Relaxed structures: BiBa3N

The amount of Al in BiBa3N was varied, by putting it in place of one Bi atom in cells of 30 and 20 atoms. In each cell the atoms and the lattice relaxed.

Al substituting for Bi in BiBa3N (P63/mmc), 16.7% Al, spin-polarized, relaxed in PBEsol (GPAW):
{"group": "R32", "cell": {"a": 13.16, "c": 19.954}, "sites": [["Al", "3a", 0, 0, 0], ["Ba", "9d", 0, 0.4935, 0], ["Ba", "9e", 0, 0.1737, 0.5], ["Ba", "18f", 0.0008, 0.1752, 0.1663], ["Ba", "18f", 0.0023, 0.4932, 0.3337], ["Bi", "6c", 0, 0, 0.3333], ["Bi", "9e", 0, 0.6663, 0.5], ["N", "18f", 0.0001, 0.3346, 0.9165]]}
